Relaxed structures: CoAl

In CoAl, a fraction x of the Co atoms was replaced by Pt. Every composition used one cell of 8 atoms with 4 of these sites, and the atoms and the lattice relaxed.

CoAl (Pm-3m), relaxed in r2SCAN (VASP):
{"group": "Pm-3m", "cell": {"a": 2.821}, "sites": [["Al", "1b", 0.5, 0.5, 0.5], ["Co", "1a", 0, 0, 0]]}

CoAl (Pm-3m), relaxed in LDA (GPAW):
{"group": "Pm-3m", "cell": {"a": 2.8}, "sites": [["Al", "1b", 0.5, 0.5, 0.5], ["Co", "1a", 0, 0, 0]]}

CoAl (Pm-3m), relaxed in MS1 (VASP):
{"group": "Pm-3m", "cell": {"a": 2.824}, "sites": [["Al", "1b", 0.5, 0.5, 0.5], ["Co", "1a", 0, 0, 0]]}

CoAl (Pm-3m), relaxed in r2SCAN+rVV10 (VASP):
{"group": "Pm-3m", "cell": {"a": 2.817}, "sites": [["Al", "1b", 0.5, 0.5, 0.5], ["Co", "1a", 0, 0, 0]]}

CoAl (Pm-3m), relaxed in BLYP (SIESTA):
{"group": "Pm-3m", "cell": {"a": 2.89}, "sites": [["Al", "1b", 0.5, 0.5, 0.5], ["Co", "1a", 0, 0, 0]]}

CoPtAl2 (P4/mmm), relaxed in r2SCAN (VASP):
{"group": "P4/mmm", "cell": {"a": 3.943, "c": 3.32}, "sites": [["Al", "2e", 0, 0.5, 0.5], ["Co", "1c", 0.5, 0.5, 0], ["Pt", "1a", 0, 0, 0]]}

CoPtAl2 (P4/mmm), relaxed in PBEsol (VASP):
{"group": "P4/mmm", "cell": {"a": 3.936, "c": 3.32}, "sites": [["Al", "2e", 0, 0.5, 0.5], ["Co", "1c", 0.5, 0.5, 0], ["Pt", "1a", 0, 0, 0]]}

CoPtAl2 (P4/mmm), relaxed in LDA (GPAW):
{"group": "P4/mmm", "cell": {"a": 3.908, "c": 3.296}, "sites": [["Al", "2e", 0, 0.5, 0.5], ["Co", "1c", 0.5, 0.5, 0], ["Pt", "1a", 0, 0, 0]]}

CoPtAl2 (P4/mmm), relaxed in MS1 (VASP):
{"group": "P4/mmm", "cell": {"a": 3.935, "c": 3.321}, "sites": [["Al", "2e", 0, 0.5, 0.5], ["Co", "1c", 0.5, 0.5, 0], ["Pt", "1a", 0, 0, 0]]}

CoPtAl2 (P4/mmm), relaxed in r2SCAN+rVV10 (VASP):
{"group": "P4/mmm", "cell": {"a": 3.936, "c": 3.315}, "sites": [["Al", "2e", 0, 0.5, 0.5], ["Co", "1c", 0.5, 0.5, 0], ["Pt", "1a", 0, 0, 0]]}

CoPtAl2 (P4/mmm), relaxed in BLYP (SIESTA):
{"group": "P4/mmm", "cell": {"a": 4.048, "c": 3.401}, "sites": [["Al", "2e", 0, 0.5, 0.5], ["Co", "1c", 0.5, 0.5, 0], ["Pt", "1a", 0, 0, 0]]}

CoPt3Al4 (Im-3m), spin-polarized, relaxed in PBEsol (VASP):
{"group": "Im-3m", "cell": {"a": 6.029}, "sites": [["Al", "8c", 0.25, 0.25, 0.25], ["Co", "2a", 0, 0, 0], ["Pt", "6b", 0, 0, 0.5]]}

PtAl (Pm-3m), relaxed in MS1 (VASP):
{"group": "Pm-3m", "cell": {"a": 3.055}, "sites": [["Al", "1b", 0.5, 0.5, 0.5], ["Pt", "1a", 0, 0, 0]]}

PtAl (Pm-3m), relaxed in BLYP (SIESTA):
{"group": "Pm-3m", "cell": {"a": 3.15}, "sites": [["Al", "1b", 0.5, 0.5, 0.5], ["Pt", "1a", 0, 0, 0]]}
